Relaxed structures: Mg2RuIn

In Mg2RuIn, one In atom in 8 was replaced by Cd, Sn or Pb. All runs used one cell of 32 atoms, in which the atoms and the lattice relaxed.

Mg2RuIn (P63/mmc), relaxed in r2SCAN+rVV10:
{"group": "P6_3/mmc", "cell": {"a": 4.606, "c": 8.324}, "sites": [["In", "2b", 0, 0, 0.25], ["Mg", "4f", "1/3", "2/3", 0.0767], ["Ru", "2d", "1/3", "2/3", 0.75]]}

Mg2RuIn (P63/mmc), relaxed in HSE06:
{"group": "P6_3/mmc", "cell": {"a": 4.615, "c": 8.322}, "sites": [["In", "2b", 0, 0, 0.25], ["Mg", "4f", "1/3", "2/3", 0.0759], ["Ru", "2d", "1/3", "2/3", 0.75]]}

Cd substituting for In in Mg2RuIn (P63/mmc), 1 in 8, relaxed in r2SCAN:
{"group": "P-6m2", "cell": {"a": 9.242, "c": 8.335}, "sites": [["Cd", "1b", 0, 0, 0.5], ["In", "1a", 0, 0, 0], ["In", "3j", 0.5002, 0.0005, 0], ["In", "3k", 0.5004, 0.0008, 0.5], ["Mg", "2h", "1/3", "2/3", 0.3282], ["Mg", "2i", "2/3", "1/3", 0.174], ["Mg", "6n", 0.1676, 0.3352, 0.1731], ["Mg", "6n", 0.3297, 0.1649, 0.3271], ["Ru", "1c", "1/3", "2/3", 0], ["Ru", "1f", "2/3", "1/3", 0.5], ["Ru", "3j", 0.3328, 0.1664, 0], ["Ru", "3k", 0.1684, 0.3367, 0.5]]}

Cd substituting for In in Mg2RuIn (P63/mmc), 1 in 8, relaxed in PBEsol:
{"group": "P-6m2", "cell": {"a": 9.199, "c": 8.308}, "sites": [["Cd", "1a", 0, 0, 0], ["In", "1b", 0, 0, 0.5], ["In", "3j", 0.5004, 0.0009, 0], ["In", "3k", 0.5002, 0.0005, 0.5], ["Mg", "2h", "1/3", "2/3", 0.1721], ["Mg", "2i", "2/3", "1/3", 0.3256], ["Mg", "6n", 0.1676, 0.3352, 0.3268], ["Mg", "6n", 0.329, 0.1645, 0.1729], ["Ru", "1d", "1/3", "2/3", 0.5], ["Ru", "1e", "2/3", "1/3", 0], ["Ru", "3j", 0.1683, 0.3366, 0], ["Ru", "3k", 0.3329, 0.1665, 0.5]]}

Cd substituting for In in Mg2RuIn (P63/mmc), 1 in 8, relaxed in r2SCAN+rVV10:
{"group": "P-6m2", "cell": {"a": 9.216, "c": 8.303}, "sites": [["Cd", "1b", 0, 0, 0.5], ["In", "1a", 0, 0, 0], ["In", "3j", 0.5002, 0.0005, 0], ["In", "3k", 0.5004, 0.0007, 0.5], ["Mg", "2h", "1/3", "2/3", 0.3281], ["Mg", "2i", "2/3", "1/3", 0.174], ["Mg", "6n", 0.1676, 0.3352, 0.1731], ["Mg", "6n", 0.3297, 0.1649, 0.3271], ["Ru", "1c", "1/3", "2/3", 0], ["Ru", "1f", "2/3", "1/3", 0.5], ["Ru", "3j", 0.3329, 0.1664, 0], ["Ru", "3k", 0.1683, 0.3365, 0.5]]}

Cd substituting for In in Mg2RuIn (P63/mmc), 1 in 8, relaxed in HSE06:
{"group": "P-6m2", "cell": {"a": 9.237, "c": 8.302}, "sites": [["Cd", "1b", 0, 0, 0.5], ["In", "1a", 0, 0, 0], ["In", "3j", 0.5003, 0.0005, 0], ["In", "3k", 0.5004, 0.0008, 0.5], ["Mg", "2h", "1/3", "2/3", 0.3277], ["Mg", "2i", "2/3", "1/3", 0.1747], ["Mg", "6n", 0.1677, 0.3354, 0.1738], ["Mg", "6n", 0.3299, 0.1649, 0.3263], ["Ru", "1c", "1/3", "2/3", 0], ["Ru", "1f", "2/3", "1/3", 0.5], ["Ru", "3j", 0.3328, 0.1664, 0], ["Ru", "3k", 0.1688, 0.3376, 0.5]]}

Sn substituting for In in Mg2RuIn (P63/mmc), 1 in 8, relaxed in r2SCAN:
{"group": "P-6m2", "cell": {"a": 9.218, "c": 8.397}, "sites": [["In", "1a", 0, 0, 0], ["In", "3j", 0.0004, 0.5002, 0], ["In", "3k", 0.0013, 0.5006, 0.5], ["Mg", "2h", "1/3", "2/3", 0.326], ["Mg", "2i", "2/3", "1/3", 0.1733], ["Mg", "6n", 0.1663, 0.3326, 0.1732], ["Mg", "6n", 0.3343, 0.1671, 0.3263], ["Ru", "1c", "1/3", "2/3", 0], ["Ru", "1f", "2/3", "1/3", 0.5], ["Ru", "3j", 0.3338, 0.1669, 0], ["Ru", "3k", 0.1638, 0.3276, 0.5], ["Sn", "1b", 0, 0, 0.5]]}

Sn substituting for In in Mg2RuIn (P63/mmc), 1 in 8, relaxed in PBEsol:
{"group": "P-6m2", "cell": {"a": 9.178, "c": 8.367}, "sites": [["In", "1a", 0, 0, 0], ["In", "3j", 0.0004, 0.5002, 0], ["In", "3k", 0.0014, 0.5007, 0.5], ["Mg", "2h", "1/3", "2/3", 0.3258], ["Mg", "2i", "2/3", "1/3", 0.1733], ["Mg", "6n", 0.1663, 0.3326, 0.1735], ["Mg", "6n", 0.3348, 0.1674, 0.326], ["Ru", "1c", "1/3", "2/3", 0], ["Ru", "1f", "2/3", "1/3", 0.5], ["Ru", "3j", 0.3338, 0.1669, 0], ["Ru", "3k", 0.1639, 0.3278, 0.5], ["Sn", "1b", 0, 0, 0.5]]}

Sn substituting for In in Mg2RuIn (P63/mmc), 1 in 8, relaxed in r2SCAN+rVV10:
{"group": "P-6m2", "cell": {"a": 9.194, "c": 8.363}, "sites": [["In", "1a", 0, 0, 0], ["In", "3j", 0.0004, 0.5002, 0], ["In", "3k", 0.0013, 0.5007, 0.5], ["Mg", "2h", "1/3", "2/3", 0.326], ["Mg", "2i", "2/3", "1/3", 0.1732], ["Mg", "6n", 0.1663, 0.3327, 0.1732], ["Mg", "6n", 0.3344, 0.1672, 0.3263], ["Ru", "1c", "1/3", "2/3", 0], ["Ru", "1f", "2/3", "1/3", 0.5], ["Ru", "3j", 0.3338, 0.1669, 0], ["Ru", "3k", 0.1639, 0.3277, 0.5], ["Sn", "1b", 0, 0, 0.5]]}

Sn substituting for In in Mg2RuIn (P63/mmc), 1 in 8, relaxed in HSE06:
{"group": "P-6m2", "cell": {"a": 9.21, "c": 8.359}, "sites": [["In", "1b", 0, 0, 0.5], ["In", "3j", 0.0013, 0.5006, 0], ["In", "3k", 0.0005, 0.5003, 0.5], ["Mg", "2h", "1/3", "2/3", 0.1749], ["Mg", "2i", "2/3", "1/3", 0.3256], ["Mg", "6n", 0.1662, 0.3323, 0.326], ["Mg", "6n", 0.3339, 0.167, 0.1743], ["Ru", "1d", "1/3", "2/3", 0.5], ["Ru", "1e", "2/3", "1/3", 0], ["Ru", "3j", 0.1635, 0.3269, 0], ["Ru", "3k", 0.334, 0.167, 0.5], ["Sn", "1a", 0, 0, 0]]}

Pb substituting for In in Mg2RuIn (P63/mmc), 1 in 8, relaxed in r2SCAN:
{"group": "P-6m2", "cell": {"a": 9.247, "c": 8.389}, "sites": [["In", "1a", 0, 0, 0], ["In", "3j", 0.0002, 0.5001, 0], ["In", "3k", 0.0006, 0.5003, 0.5], ["Mg", "2h", "1/3", "2/3", 0.3265], ["Mg", "2i", "2/3", "1/3", 0.1718], ["Mg", "6n", 0.1666, 0.3331, 0.1732], ["Mg", "6n", 0.3383, 0.1691, 0.3252], ["Pb", "1b", 0, 0, 0.5], ["Ru", "1c", "1/3", "2/3", 0], ["Ru", "1f", "2/3", "1/3", 0.5], ["Ru", "3j", 0.3335, 0.1667, 0], ["Ru", "3k", 0.1668, 0.3335, 0.5]]}

Pb substituting for In in Mg2RuIn (P63/mmc), 1 in 8, relaxed in PBEsol:
{"group": "P-6m2", "cell": {"a": 9.207, "c": 8.36}, "sites": [["In", "1a", 0, 0, 0], ["In", "3j", 0.0003, 0.5001, 0], ["In", "3k", 0.0006, 0.5003, 0.5], ["Mg", "2h", "1/3", "2/3", 0.3263], ["Mg", "2i", "2/3", "1/3", 0.172], ["Mg", "6n", 0.1665, 0.333, 0.1735], ["Mg", "6n", 0.3386, 0.1693, 0.325], ["Pb", "1b", 0, 0, 0.5], ["Ru", "1c", "1/3", "2/3", 0], ["Ru", "1f", "2/3", "1/3", 0.5], ["Ru", "3j", 0.3335, 0.1667, 0], ["Ru", "3k", 0.1668, 0.3337, 0.5]]}

Pb substituting for In in Mg2RuIn (P63/mmc), 1 in 8, relaxed in r2SCAN+rVV10:
{"group": "P-6m2", "cell": {"a": 9.222, "c": 8.355}, "sites": [["In", "1a", 0, 0, 0], ["In", "3j", 0.0002, 0.5001, 0], ["In", "3k", 0.0006, 0.5003, 0.5], ["Mg", "2h", "1/3", "2/3", 0.3265], ["Mg", "2i", "2/3", "1/3", 0.1719], ["Mg", "6n", 0.1666, 0.3332, 0.1732], ["Mg", "6n", 0.3382, 0.1691, 0.3252], ["Pb", "1b", 0, 0, 0.5], ["Ru", "1c", "1/3", "2/3", 0], ["Ru", "1f", "2/3", "1/3", 0.5], ["Ru", "3j", 0.3334, 0.1667, 0], ["Ru", "3k", 0.1668, 0.3335, 0.5]]}

Pb substituting for In in Mg2RuIn (P63/mmc), 1 in 8, relaxed in HSE06:
{"group": "P-6m2", "cell": {"a": 9.238, "c": 8.352}, "sites": [["In", "1a", 0, 0, 0], ["In", "3j", 0.0003, 0.5001, 0], ["In", "3k", 0.0007, 0.5004, 0.5], ["Mg", "2h", "1/3", "2/3", 0.3257], ["Mg", "2i", "2/3", "1/3", 0.1729], ["Mg", "6n", 0.1665, 0.333, 0.1741], ["Mg", "6n", 0.338, 0.169, 0.3246], ["Pb", "1b", 0, 0, 0.5], ["Ru", "1c", "1/3", "2/3", 0], ["Ru", "1f", "2/3", "1/3", 0.5], ["Ru", "3j", 0.3335, 0.1668, 0], ["Ru", "3k", 0.1664, 0.3328, 0.5]]}
